Crystal record: Zn2Hg2SSeTe2 (Fmm2)

This crystal was derived from Hg4SSeTe2 (I-42m) by replacing 50% of the Hg by Zn in an ordered pattern.

Method
Structure relaxed by r2SCAN in our DFT code. Relaxed separately: the hybrid HSE06 (our DFT code) and PBEsol (our DFT code).

Computing times, on virtual CPUs of a shared AMD EPYC server
Method | k-points | One run
r2SCAN (our DFT code) | 6×6×6 | 2.6 min on 1 CPU
r2SCAN (GPAW) | 6×6×6 | not given
PBEsol (our DFT code) | 6×6×6 | 91 s on 1 CPU
MS2 (VASP) | 6×6×6 | not given
PBE0 (VASP) | 3×3×3 | not given
HSE06 (our DFT code) | 3×3×3 | 1.7 min on 1 CPU
HSE06 (VASP) | 3×3×3 | not given
One run is the wall time to compute the 8-atom cell from scratch, at fixed geometry with those k-points, plus any analysis of its bands, orbitals and charges, which differs between methods. Semilocal runs correct the energies, forces and stresses of PBE0 (VASP), HSE06 (our DFT code) and HSE06 (VASP) for a coarse k-mesh, and a single run's time leaves them out.

Spin-orbit coupling is left out of the properties listed below, though the crystal holds Hg and Te. The formation energy's elemental references include the S8 molecule. The HSE06 k-mesh is coarse, which can put its gap about 0.1 eV off.

Structure
data_Zn2Hg2SSeTe2
_symmetry_space_group_name_H-M 'Fmm2'
_symmetry_Int_Tables_number 42
_cell_length_a 8.49
_cell_length_b 8.628
_cell_length_c 12.188
_cell_angle_alpha 90
_cell_angle_beta 90
_cell_angle_gamma 90
loop_
_atom_site_label
_atom_site_fract_x
_atom_site_fract_y
_atom_site_fract_z
S1 0 0 0.5119
Se1 0 0 0.0126
Te1 0.25 0.25 0.2371
Zn1 0.2606 0 0.1138
Hg1 0 0.2443 0.3868

Stability
At 0 K, r2SCAN finds no imaginary vibration at the zone centre. Its r2SCAN energy of mixing from Hg4SSeTe2 and Zn4SSeTe2 in the I-42m structure is +14 meV/atom.

Properties
Band gap (eV): r2SCAN gives 0.21, HSE06 gives 0.66, PBEsol gives 0.00
Formation energy (eV/atom): r2SCAN gives −0.435, HSE06 gives −0.482, PBEsol gives −0.332
Volume per atom (Å³): r2SCAN gives 27.90, HSE06 gives 28.10, PBEsol gives 27.23
Bulk modulus (GPa): PBEsol gives 53
Harmonic-mean electron mass (m_e): HSE06 gives 0.073

The r2SCAN gap is so narrow that the bands may be crossed or inverted. PBE0 typically makes a semiconductor's gap 0.5 eV too wide. The hybrid PBE0 in the program VASP disagrees on the band gap, giving 1.25 eV.